Computed properties of CaZn2GaAl (I-4m2)

The starting structure is a calculated one from the Open Quantum Materials Database.

r2SCAN: meta-GGA DFT (our DFT code), gave the structure
HSE06: hybrid DFT (our DFT code), relaxed for itself

Computing times, on virtual CPUs of a shared AMD EPYC server
Method | k-points | One run
r2SCAN (our DFT code) | 9×9×9 | 64 s on 1 CPU
MS0 (VASP) | 9×9×9 | not given
r2SCAN+SOC (our DFT code) | 9×9×9 | 92 s on 1 CPU
HSE06 (our DFT code) | 7×7×7 | 49 s on 4 CPUs
One run is the wall time to compute the 5-atom cell from scratch, at fixed geometry with those k-points, plus any analysis of its bands, orbitals and charges, which differs between methods.

The plasma energy is the unscreened one, from the bands' slopes on the Fermi surface, which was sampled on a fine grid of its own, and not on the k-mesh. It is not the plasmon's energy, which is shifted by transitions between bands. Among metals that have been measured, Drude fits to optical data mostly come within 10% of such values for simple and noble metals. They are up to about 40% lower for transition metals and their compounds, and lower still for strongly correlated ones. The mean over directions is a root mean square. The resistivity is only the part that phonons cause in a perfect, ordered crystal, by the Boltzmann equation with harmonic phonons and no thermal expansion. In tests, half of 74 compounds measured 1.1 to 2 times r2SCAN's value, or 1.2 to 2.1 times PBEsol's, in part from their defects. A quarter measured more, carbides often several times as much, and a few about a third less than was computed. The mean over directions is the inverse of the mean conductivity, and is near a polycrystal's value. HSE06 tends to make a metal's bands too wide and its moments too large, so a GGA is often nearer to measurement.

Method | Formation energy (eV/atom) | Volume per atom (Å³) | Resistivity from phonons at 300 K (mean over directions), in μΩ cm | Drude plasma energy (mean over directions), in eV
r2SCAN | −0.355 | 18.77 | 10.5 | 6.44
HSE06 | −0.301 | 19.28 | n/a | n/a

It has no band gap in r2SCAN. It has none in HSE06 either.

At 0 K, r2SCAN finds no imaginary vibration in a supercell of 320 atoms.

The crystal is tetragonal (I-4m2). Its primitive cell in POSCAR format:
CaZn2GaAl
1.0
-4.0822 0 0
0 4.0822 0
2.0411 -2.0411 -5.6315
Al Ca Zn Ga
1 1 2 1
Direct
0.75 0.25 0.5
0 0 0
0.6087 0.6087 0.2174
0.3913 0.3913 0.7826
0.25 0.75 0.5